Relaxed structures: Ti2TaW2Mo4

Films of Ti2TaW2Mo4 with (100) faces were cut to different thicknesses. Each has the bulk's composition, and bare surfaces. Indices refer to the conventional cell of the ordered crystal (C2/m). The in-plane lattice was held at the bulk's, and all atoms relaxed.

Ti2TaW2Mo4 (C2/m), relaxed in r2SCAN+SOC:
{"group": "C2/m", "cell": {"a": 13.479, "b": 3.164, "c": 7.106, "beta": 108.41}, "sites": [["Mo", "4i", 0.059, 0.5, 0.3328], ["Mo", "4i", 0.2193, 0, 0.3348], ["Ta", "2a", 0, 0, 0], ["Ti", "4i", 0.1081, 0, 0.6632], ["W", "4i", 0.1722, 0.5, 0.0051]]}

The (100) surface of Ti2TaW2Mo4 (C2/m), 6.4 Å film, relaxed in r2SCAN:
9
Lattice="3.1631 0 0 0 7.105 0 0 0 18.5821" pbc="T T F"
Mo 1.582 3.684 6.633
W 0 5.564 7.066
Ti 1.582 0.701 7.904
Mo 0 2.863 8.572
Ta 1.582 4.979 9.291
Mo 0 7.095 10.01
Ti 1.582 2.152 10.679
W 0 4.394 11.516
Mo 1.582 6.274 11.949

The (100) surface of Ti2TaW2Mo4 (C2/m), 6.4 Å film, relaxed in PBEsol:
9
Lattice="3.1425 0 0 0 7.0492 0 0 0 18.5821" pbc="T T F"
Mo 1.571 3.622 6.672
W 0 5.519 7.088
Ti 1.571 0.683 7.896
Mo 0 2.824 8.591
Ta 1.571 4.94 9.291
Mo 0 0.006 9.991
Ti 1.571 2.147 10.686
W 0 4.361 11.494
Mo 1.571 6.257 11.91

The (100) surface of Ti2TaW2Mo4 (C2/m), 6.4 Å film, relaxed in r2SCAN+SOC:
9
Lattice="3.1637 0 0 0 7.1055 0 0 0 18.5821" pbc="T T F"
Mo 1.582 3.676 6.64
W 0 5.566 7.07
Ti 1.582 0.7 7.901
Mo 0 2.862 8.575
Ta 1.582 4.979 9.291
Mo 0 7.097 10.007
Ti 1.582 2.153 10.681
W 0 4.393 11.513
Mo 1.582 6.282 11.943

The (100) surface of Ti2TaW2Mo4 (C2/m), 12.7 Å film, relaxed in r2SCAN+SOC:
18
Lattice="3.1637 0 0 0 7.1055 0 0 0 24.9339" pbc="T T F"
Mo 1.582 3.728 6.611
W 0 5.613 7.081
Ti 1.582 0.691 7.87
Mo 0 2.883 8.502
Ta 1.582 4.989 9.303
Mo 0 7.103 9.986
Ti 1.582 2.115 10.644
W 0 4.284 11.48
Mo 1.582 6.435 12.086
Mo 0 1.398 12.848
W 1.582 3.549 13.453
Ti 0 5.718 14.29
Mo 1.582 0.73 14.948
Ta 0 2.843 15.631
Mo 1.582 4.95 16.432
Ti 0 0.036 17.064
W 1.582 2.22 17.853
Mo 0 4.105 18.323

The (100) surface of Ti2TaW2Mo4 (C2/m), 19.1 Å film, relaxed in r2SCAN:
27
Lattice="3.1631 0 0 0 7.105 0 0 0 31.2857" pbc="T T F"
Mo 1.582 3.727 6.586
W 0 5.606 7.054
Ti 1.582 0.687 7.851
Mo 0 2.883 8.476
Ta 1.582 4.989 9.282
Mo 0 0.004 9.962
Ti 1.582 2.119 10.622
W 0 4.286 11.459
Mo 1.582 6.44 12.055
Mo 0 1.411 12.828
W 1.582 3.554 13.44
Ti 0 5.711 14.258
Mo 1.582 0.741 14.887
Ta 0 2.853 15.643
Mo 1.582 4.965 16.399
Ti 0 7.1 17.028
W 1.582 2.151 17.846
Mo 0 4.295 18.458
Mo 1.582 6.371 19.231
W 0 1.42 19.827
Ti 1.582 3.587 20.663
Mo 0 5.702 21.324
Ta 1.582 0.717 22.004
Mo 0 2.823 22.81
Ti 1.582 5.019 23.434
W 0 0.1 24.231
Mo 1.582 1.979 24.7

The (100) surface of Ti2TaW2Mo4 (C2/m), 19.1 Å film, relaxed in PBEsol:
27
Lattice="3.1425 0 0 0 7.0492 0 0 0 31.2857" pbc="T T F"
Mo 1.571 3.681 6.659
W 0 5.57 7.125
Ti 1.571 0.682 7.886
Mo 0 2.852 8.54
Ta 1.571 4.96 9.324
Mo 0 0.018 9.996
Ti 1.571 2.105 10.661
W 0 4.254 11.481
Mo 1.571 6.393 12.085
Mo 0 1.406 12.841
W 1.571 3.534 13.464
Ti 0 5.671 14.261
Mo 1.571 0.728 14.898
Ta 0 2.831 15.643
Mo 1.571 4.933 16.387
Ti 0 7.039 17.024
W 1.571 2.127 17.822
Mo 0 4.255 18.445
Mo 1.571 6.318 19.201
W 0 1.407 19.805
Ti 1.571 3.556 20.624
Mo 0 5.643 21.29
Ta 1.571 0.701 21.962
Mo 0 2.81 22.745
Ti 1.571 4.979 23.399
W 0 0.092 24.161
Mo 1.571 1.98 24.627

The (100) surface of Ti2TaW2Mo4 (C2/m), 19.1 Å film, relaxed in r2SCAN+SOC:
27
Lattice="3.1637 0 0 0 7.1055 0 0 0 31.2857" pbc="T T F"
Mo 1.582 3.723 6.589
W 0 5.61 7.058
Ti 1.582 0.69 7.848
Mo 0 2.886 8.478
Ta 1.582 4.992 9.279
Mo 0 0.006 9.961
Ti 1.582 2.121 10.622
W 0 4.289 11.457
Mo 1.582 6.44 12.054
Mo 0 1.413 12.828
W 1.582 3.555 13.441
Ti 0 5.711 14.257
Mo 1.582 0.742 14.887
Ta 0 2.853 15.643
Mo 1.582 4.965 16.398
Ti 0 7.101 17.028
W 1.582 2.151 17.845
Mo 0 4.293 18.457
Mo 1.582 6.372 19.232
W 0 1.418 19.828
Ti 1.582 3.585 20.663
Mo 0 5.701 21.324
Ta 1.582 0.714 22.006
Mo 0 2.821 22.807
Ti 1.582 5.016 23.438
W 0 0.096 24.228
Mo 1.582 1.983 24.696
